Relaxed structures: GaN

In GaN, a fraction x of the N atoms was replaced by As. Every composition used one cell of 12 atoms with 6 of these sites, and the atoms and the lattice relaxed.

Ga6AsN5 (P31m), relaxed in PBEsol (VASP):
{"group": "P31m", "cell": {"a": 5.742, "c": 5.394}, "sites": [["As", "1a", 0, 0, 0.8718], ["Ga", "1a", 0, 0, 0.432], ["Ga", "2b", "1/3", "2/3", 0.5101], ["Ga", "3c", 0, 0.6148, 0.0141], ["N", "2b", "1/3", "2/3", 0.8768], ["N", "3c", 0, 0.6485, 0.3767]]}

Ga6AsN5 (P31m), relaxed in PW91 (GPAW):
{"group": "P31m", "cell": {"a": 5.857, "c": 5.5}, "sites": [["As", "1a", 0, 0, 0.1276], ["Ga", "1a", 0, 0, 0.5647], ["Ga", "2b", "1/3", "2/3", 0.491], ["Ga", "3c", 0, 0.3829, 0.9864], ["N", "2b", "1/3", "2/3", 0.1239], ["N", "3c", 0, 0.3504, 0.6229]]}

Ga3As2N (Cmc21), relaxed in PW91 (GPAW):
{"group": "Cmc2_1", "cell": {"a": 11.378, "b": 6.524, "c": 6.164}, "sites": [["As", "8b", 0.1597, 0.3315, 0.3747], ["Ga", "4a", 0, 0.1267, 0.5456], ["Ga", "8b", 0.1429, 0.3006, 0.9757], ["N", "4a", 0, 0.1427, 0.8785]]}

Ga6As5N (P31m), relaxed in PW91 (GPAW):
{"group": "P31m", "cell": {"a": 6.79, "c": 6.439}, "sites": [["As", "2b", "1/3", "2/3", 0.6257], ["As", "3c", 0, 0.6845, 0.1257], ["Ga", "1a", 0, 0, 0.9371], ["Ga", "2b", "1/3", "2/3", 0.0109], ["Ga", "3c", 0, 0.7156, 0.5138], ["N", "1a", 0, 0, 0.6211]]}
